Relaxed structures: RuRh

In RuRh, every Ru atom was replaced by Mo or Ir. Each began in the structure of RuRh, and the atoms and the lattice relaxed within its symmetry.

RuRh (P-6m2), relaxed in r2SCAN (VASP):
{"group": "P-6m2", "cell": {"a": 2.707, "c": 4.303}, "sites": [["Rh", "1d", "1/3", "2/3", 0.5], ["Ru", "1a", 0, 0, 0]]}

RuRh (P-6m2), relaxed in LDA (GPAW):
{"group": "P-6m2", "cell": {"a": 2.673, "c": 4.255}, "sites": [["Rh", "1d", "1/3", "2/3", 0.5], ["Ru", "1a", 0, 0, 0]]}

RuRh (P-6m2), relaxed in OFR2 (VASP):
{"group": "P-6m2", "cell": {"a": 2.694, "c": 4.285}, "sites": [["Rh", "1d", "1/3", "2/3", 0.5], ["Ru", "1a", 0, 0, 0]]}

RuRh (P-6m2), relaxed in LAK (VASP):
{"group": "P-6m2", "cell": {"a": 2.748, "c": 4.366}, "sites": [["Rh", "1d", "1/3", "2/3", 0.5], ["Ru", "1a", 0, 0, 0]]}

MoRh (P-6m2), relaxed in r2SCAN (VASP):
{"group": "P-6m2", "cell": {"a": 2.762, "c": 4.417}, "sites": [["Mo", "1a", 0, 0, 0], ["Rh", "1d", "1/3", "2/3", 0.5]]}

MoRh (P-6m2), relaxed in LDA (GPAW):
{"group": "P-6m2", "cell": {"a": 2.726, "c": 4.362}, "sites": [["Mo", "1a", 0, 0, 0], ["Rh", "1d", "1/3", "2/3", 0.5]]}

MoRh (P-6m2), relaxed in OFR2 (VASP):
{"group": "P-6m2", "cell": {"a": 2.748, "c": 4.398}, "sites": [["Mo", "1a", 0, 0, 0], ["Rh", "1d", "1/3", "2/3", 0.5]]}

MoRh (P-6m2), relaxed in LAK (VASP):
{"group": "P-6m2", "cell": {"a": 2.803, "c": 4.482}, "sites": [["Mo", "1a", 0, 0, 0], ["Rh", "1d", "1/3", "2/3", 0.5]]}

IrRh (P-6m2), relaxed in r2SCAN (VASP):
{"group": "P-6m2", "cell": {"a": 2.722, "c": 4.386}, "sites": [["Ir", "1a", 0, 0, 0], ["Rh", "1d", "1/3", "2/3", 0.5]]}

IrRh (P-6m2), relaxed in PBEsol (Quantum ESPRESSO):
{"group": "P-6m2", "cell": {"a": 2.706, "c": 4.362}, "sites": [["Ir", "1a", 0, 0, 0], ["Rh", "1d", "1/3", "2/3", 0.5]]}

IrRh (P-6m2), relaxed in LDA (GPAW):
{"group": "P-6m2", "cell": {"a": 2.688, "c": 4.343}, "sites": [["Ir", "1a", 0, 0, 0], ["Rh", "1d", "1/3", "2/3", 0.5]]}

IrRh (P-6m2), relaxed in OFR2 (VASP):
{"group": "P-6m2", "cell": {"a": 2.71, "c": 4.367}, "sites": [["Ir", "1a", 0, 0, 0], ["Rh", "1d", "1/3", "2/3", 0.5]]}

IrRh (P-6m2), relaxed in LAK (VASP):
{"group": "P-6m2", "cell": {"a": 2.754, "c": 4.442}, "sites": [["Ir", "1a", 0, 0, 0], ["Rh", "1d", "1/3", "2/3", 0.5]]}

MoRh (P-6m2), held on the lattice of RuRh, relaxed in r2SCAN (VASP):
{"group": "P-6m2", "cell": {"a": 2.707, "c": 4.303}, "sites": [["Mo", "1a", 0, 0, 0], ["Rh", "1d", "1/3", "2/3", 0.5]]}

MoRh (P-6m2), held on the lattice of RuRh, relaxed in PBEsol (Quantum ESPRESSO):
{"group": "P-6m2", "cell": {"a": 2.69, "c": 4.28}, "sites": [["Mo", "1a", 0, 0, 0], ["Rh", "1d", "1/3", "2/3", 0.5]]}

MoRh (P-6m2), held on the lattice of RuRh, relaxed in LDA (GPAW):
{"group": "P-6m2", "cell": {"a": 2.673, "c": 4.255}, "sites": [["Mo", "1a", 0, 0, 0], ["Rh", "1d", "1/3", "2/3", 0.5]]}

MoRh (P-6m2), held on the lattice of RuRh, relaxed in OFR2 (VASP):
{"group": "P-6m2", "cell": {"a": 2.694, "c": 4.286}, "sites": [["Mo", "1a", 0, 0, 0], ["Rh", "1d", "1/3", "2/3", 0.5]]}

MoRh (P-6m2), held on the lattice of RuRh, relaxed in LAK (VASP):
{"group": "P-6m2", "cell": {"a": 2.748, "c": 4.366}, "sites": [["Mo", "1a", 0, 0, 0], ["Rh", "1d", "1/3", "2/3", 0.5]]}
